Relaxed structures: MgScGa

Films of MgScGa with (10-10) faces were cut to different thicknesses. Each has the bulk's composition, and bare surfaces. Indices refer to the conventional cell of the ordered crystal (P-62m). The in-plane lattice was held at the bulk's, and all atoms relaxed.

MgScGa (P-62m), relaxed in PBEsol:
{"group": "P-62m", "cell": {"a": 6.942, "c": 4.204}, "sites": [["Ga", "1a", 0, 0, 0], ["Ga", "2d", "1/3", "2/3", 0.5], ["Mg", "3g", 0, 0.2463, 0.5], ["Sc", "3f", 0, 0.5714, 0]]}

MgScGa (P-62m), relaxed in r2SCAN+D3(BJ)-ATM:
{"group": "P-62m", "cell": {"a": 6.951, "c": 4.216}, "sites": [["Ga", "1a", 0, 0, 0], ["Ga", "2d", "1/3", "2/3", 0.5], ["Mg", "3g", 0, 0.2457, 0.5], ["Sc", "3f", 0, 0.5711, 0]]}

The (10-10) surface of MgScGa (P-62m), 6.0 Å film, relaxed in r2SCAN:
9
Lattice="6.9847 0 0 0 4.2356 0 0 0 18.1532" pbc="T T F"
Sc 1.809 0 6.868
Ga 0.063 2.118 7.236
Mg 4.411 2.118 7.453
Ga 3.564 0 9.077
Sc 6.395 0 9.077
Mg 1.922 2.118 9.077
Mg 4.411 2.118 10.7
Ga 0.063 2.118 10.918
Sc 1.809 0 11.285

The (10-10) surface of MgScGa (P-62m), 6.0 Å film, relaxed in PBEsol:
9
Lattice="6.9428 0 0 0 4.2038 0 0 0 18.1532" pbc="T T F"
Sc 1.811 0 6.871
Ga 0.062 2.102 7.208
Mg 4.375 2.102 7.437
Ga 3.541 0 9.077
Sc 6.37 0 9.077
Mg 1.891 2.102 9.077
Mg 4.375 2.102 10.716
Ga 0.062 2.102 10.945
Sc 1.811 0 11.282

The (10-10) surface of MgScGa (P-62m), 6.0 Å film, relaxed in r2SCAN+D3(BJ)-ATM:
9
Lattice="6.9514 0 0 0 4.2157 0 0 0 18.1532" pbc="T T F"
Sc 1.807 0 6.851
Ga 0.063 2.108 7.212
Mg 4.388 2.108 7.456
Ga 3.541 0 9.077
Sc 6.374 0 9.077
Mg 1.899 2.108 9.077
Mg 4.388 2.108 10.697
Ga 0.063 2.108 10.941
Sc 1.807 0 11.302

The (10-10) surface of MgScGa (P-62m), 12.0 Å film, relaxed in r2SCAN:
18
Lattice="6.9847 0 0 0 4.2356 0 0 0 24.1721" pbc="T T F"
Sc 1.727 0 6.705
Ga 0.071 2.118 7.077
Mg 4.393 2.118 7.386
Ga 3.511 0 8.968
Sc 6.459 0 9.057
Mg 1.802 2.118 9.086
Mg 4.402 2.118 10.482
Ga 0.03 2.118 11.13
Sc 2.052 0 11.607
Sc 5.544 0 12.565
Ga 3.523 2.118 13.042
Mg 0.91 2.118 13.69
Sc 2.967 0 15.115
Mg 5.294 2.118 15.087
Ga 0.018 0 15.204
Mg 0.901 2.118 16.786
Ga 3.563 2.118 17.096
Sc 5.219 0 17.468

The (10-10) surface of MgScGa (P-62m), 12.0 Å film, relaxed in PBEsol:
18
Lattice="6.9428 0 0 0 4.2038 0 0 0 24.1721" pbc="T T F"
Sc 1.753 0 6.752
Ga 0.068 2.102 7.091
Mg 4.35 2.102 7.389
Ga 3.492 0 9.002
Sc 6.412 0 9.079
Mg 1.785 2.102 9.112
Mg 4.377 2.102 10.499
Ga 0.026 2.102 11.134
Sc 2.038 0 11.612
Sc 5.509 0 12.56
Ga 3.497 2.102 13.038
Mg 0.905 2.102 13.673
Sc 2.94 0 15.093
Mg 5.256 2.102 15.06
Ga 0.021 0 15.171
Mg 0.879 2.102 16.783
Ga 3.539 2.102 17.081
Sc 5.224 0 17.42

The (10-10) surface of MgScGa (P-62m), 12.0 Å film, relaxed in r2SCAN+D3(BJ)-ATM:
18
Lattice="6.9514 0 0 0 4.2157 0 0 0 24.1721" pbc="T T F"
Sc 1.735 0 6.714
Ga 0.067 2.108 7.088
Mg 4.366 2.108 7.399
Ga 3.493 0 8.988
Sc 6.427 0 9.074
Mg 1.792 2.108 9.098
Mg 4.379 2.108 10.49
Ga 0.029 2.108 11.132
Sc 2.041 0 11.612
Sc 5.517 0 12.56
Ga 3.505 2.108 13.04
Mg 0.904 2.108 13.682
Sc 2.952 0 15.098
Mg 5.268 2.108 15.075
Ga 0.017 0 15.185
Mg 0.89 2.108 16.773
Ga 3.543 2.108 17.084
Sc 5.211 0 17.458

The (10-10) surface of MgScGa (P-62m), 18.1 Å film, relaxed in r2SCAN:
27
Lattice="6.9847 0 0 0 4.2356 0 0 0 30.191" pbc="T T F"
Sc 1.735 0 6.666
Ga 0.062 2.118 7.034
Mg 4.374 2.118 7.356
Ga 3.489 0 8.964
Sc 6.447 0 9.031
Mg 1.785 2.118 9.054
Mg 4.372 2.118 10.473
Ga 0.006 2.118 11.081
Sc 2.03 0 11.598
Sc 5.522 0 12.51
Ga 3.524 2.118 13.058
Mg 0.896 2.118 13.611
Ga 0.036 0 15.096
Sc 3.017 0 15.096
Mg 5.296 2.118 15.096
Mg 0.896 2.118 16.58
Ga 3.524 2.118 17.133
Sc 5.522 0 17.681
Sc 2.03 0 18.593
Ga 0.006 2.118 19.11
Mg 4.372 2.118 19.719
Mg 1.785 2.118 21.137
Ga 3.489 0 21.227
Sc 6.447 0 21.16
Mg 4.374 2.118 22.835
Ga 0.062 2.118 23.157
Sc 1.735 0 23.525

The (10-10) surface of MgScGa (P-62m), 18.1 Å film, relaxed in PBEsol:
27
Lattice="6.9428 0 0 0 4.2038 0 0 0 30.191" pbc="T T F"
Sc 1.756 0 6.733
Ga 0.061 2.102 7.068
Mg 4.335 2.102 7.378
Ga 3.472 0 9.011
Sc 6.401 0 9.07
Mg 1.769 2.102 9.099
Mg 4.347 2.102 10.506
Ga 0.003 2.102 11.106
Sc 2.019 0 11.62
Sc 5.485 0 12.527
Ga 3.502 2.102 13.071
Mg 0.891 2.102 13.616
Ga 0.034 0 15.096
Sc 2.995 0 15.096
Mg 5.258 2.102 15.096
Mg 0.891 2.102 16.575
Ga 3.502 2.102 17.12
Sc 5.485 0 17.664
Sc 2.019 0 18.571
Ga 0.003 2.102 19.085
Mg 4.347 2.102 19.685
Sc 6.401 0 21.121
Mg 1.769 2.102 21.092
Ga 3.472 0 21.18
Mg 4.335 2.102 22.813
Ga 0.061 2.102 23.123
Sc 1.756 0 23.458

The (10-10) surface of MgScGa (P-62m), 18.1 Å film, relaxed in r2SCAN+D3(BJ)-ATM:
27
Lattice="6.9514 0 0 0 4.2157 0 0 0 30.191" pbc="T T F"
Sc 1.741 0 6.692
Ga 0.059 2.108 7.06
Mg 4.348 2.108 7.385
Ga 3.473 0 8.998
Sc 6.415 0 9.061
Mg 1.776 2.108 9.081
Mg 4.35 2.108 10.495
Ga 0.006 2.108 11.1
Sc 2.021 0 11.617
Sc 5.493 0 12.521
Ga 3.507 2.108 13.069
Mg 0.89 2.108 13.618
Ga 0.034 0 15.096
Sc 3.003 0 15.096
Mg 5.271 2.108 15.096
Mg 0.89 2.108 16.573
Ga 3.507 2.108 17.122
Sc 5.493 0 17.67
Sc 2.021 0 18.574
Ga 0.006 2.108 19.091
Mg 4.35 2.108 19.696
Sc 6.415 0 21.13
Mg 1.776 2.108 21.11
Ga 3.473 0 21.193
Mg 4.348 2.108 22.806
Ga 0.059 2.108 23.131
Sc 1.741 0 23.499
